Relaxed structures: BaAuAgGe2

In BaAuAgGe2, every Ag atom was replaced by Cu, Cd or In. Each began in the structure of BaAuAgGe2, and the atoms and the lattice relaxed within its symmetry.

BaAuAgGe2 (I-4m2), relaxed in SCAN+rVV10 (VASP):
{"group": "I-4m2", "cell": {"a": 4.583, "c": 10.514}, "sites": [["Ag", "2c", 0, 0.5, 0.25], ["Au", "2d", 0, 0.5, 0.75], ["Ba", "2a", 0, 0, 0], ["Ge", "4e", 0, 0, 0.3761]]}

BaAuAgGe2 (I-4m2), relaxed in LAK (VASP):
{"group": "I-4m2", "cell": {"a": 4.753, "c": 10.8}, "sites": [["Ag", "2c", 0, 0.5, 0.25], ["Au", "2d", 0, 0.5, 0.75], ["Ba", "2a", 0, 0, 0], ["Ge", "4e", 0, 0, 0.3815]]}

BaAuCuGe2 (I-4m2), relaxed in PBEsol (our DFT code):
{"group": "I-4m2", "cell": {"a": 4.459, "c": 10.474}, "sites": [["Au", "2d", 0, 0.5, 0.75], ["Ba", "2a", 0, 0, 0], ["Cu", "2c", 0, 0.5, 0.25], ["Ge", "4e", 0, 0, 0.3733]]}

BaAuCuGe2 (I-4m2), relaxed in SCAN+rVV10 (VASP):
{"group": "I-4m2", "cell": {"a": 4.456, "c": 10.505}, "sites": [["Au", "2d", 0, 0.5, 0.75], ["Ba", "2a", 0, 0, 0], ["Cu", "2c", 0, 0.5, 0.25], ["Ge", "4e", 0, 0, 0.3699]]}

BaAuCuGe2 (I-4m2), relaxed in LAK (VASP):
{"group": "I-4m2", "cell": {"a": 4.603, "c": 10.707}, "sites": [["Au", "2d", 0, 0.5, 0.75], ["Ba", "2a", 0, 0, 0], ["Cu", "2c", 0, 0.5, 0.25], ["Ge", "4e", 0, 0, 0.3741]]}

BaAuCdGe2 (I-4m2), relaxed in SCAN+rVV10 (VASP):
{"group": "I-4m2", "cell": {"a": 4.581, "c": 10.903}, "sites": [["Au", "2d", 0, 0.5, 0.75], ["Ba", "2a", 0, 0, 0], ["Cd", "2c", 0, 0.5, 0.25], ["Ge", "4e", 0, 0, 0.3818]]}

BaAuCdGe2 (I-4m2), relaxed in LAK (VASP):
{"group": "I-4m2", "cell": {"a": 4.724, "c": 11.32}, "sites": [["Au", "2d", 0, 0.5, 0.75], ["Ba", "2a", 0, 0, 0], ["Cd", "2c", 0, 0.5, 0.25], ["Ge", "4e", 0, 0, 0.386]]}

BaAuInGe2 (I-4m2), relaxed in PBEsol (our DFT code):
{"group": "I-4m2", "cell": {"a": 4.66, "c": 10.873}, "sites": [["Au", "2d", 0, 0.5, 0.75], ["Ba", "2a", 0, 0, 0], ["Ge", "4e", 0, 0, 0.3831], ["In", "2c", 0, 0.5, 0.25]]}

BaAuInGe2 (I-4m2), relaxed in SCAN+rVV10 (VASP):
{"group": "I-4m2", "cell": {"a": 4.699, "c": 10.701}, "sites": [["Au", "2d", 0, 0.5, 0.75], ["Ba", "2a", 0, 0, 0], ["Ge", "4e", 0, 0, 0.3807], ["In", "2c", 0, 0.5, 0.25]]}

BaAuInGe2 (I-4m2), relaxed in LAK (VASP):
{"group": "I-4m2", "cell": {"a": 4.835, "c": 11.124}, "sites": [["Au", "2d", 0, 0.5, 0.75], ["Ba", "2a", 0, 0, 0], ["Ge", "4e", 0, 0, 0.3843], ["In", "2c", 0, 0.5, 0.25]]}

BaAuInGe2 (I-4m2), held on the lattice of BaAuAgGe2, relaxed in r2SCAN (our DFT code):
{"group": "I-4m2", "cell": {"a": 4.632, "c": 10.643}, "sites": [["Au", "2d", 0, 0.5, 0.75], ["Ba", "2a", 0, 0, 0], ["Ge", "4e", 0, 0, 0.3835], ["In", "2c", 0, 0.5, 0.25]]}

BaAuInGe2 (I-4m2), held on the lattice of BaAuAgGe2, relaxed in PBEsol (our DFT code):
{"group": "I-4m2", "cell": {"a": 4.568, "c": 10.576}, "sites": [["Au", "2d", 0, 0.5, 0.75], ["Ba", "2a", 0, 0, 0], ["Ge", "4e", 0, 0, 0.3835], ["In", "2c", 0, 0.5, 0.25]]}

BaAuInGe2 (I-4m2), held on the lattice of BaAuAgGe2, relaxed in SCAN+rVV10 (VASP):
{"group": "I-4m2", "cell": {"a": 4.584, "c": 10.511}, "sites": [["Au", "2d", 0, 0.5, 0.75], ["Ba", "2a", 0, 0, 0], ["Ge", "4e", 0, 0, 0.3816], ["In", "2c", 0, 0.5, 0.25]]}

BaAuInGe2 (I-4m2), held on the lattice of BaAuAgGe2, relaxed in LAK (VASP):
{"group": "I-4m2", "cell": {"a": 4.753, "c": 10.8}, "sites": [["Au", "2d", 0, 0.5, 0.75], ["Ba", "2a", 0, 0, 0], ["Ge", "4e", 0, 0, 0.3835], ["In", "2c", 0, 0.5, 0.25]]}
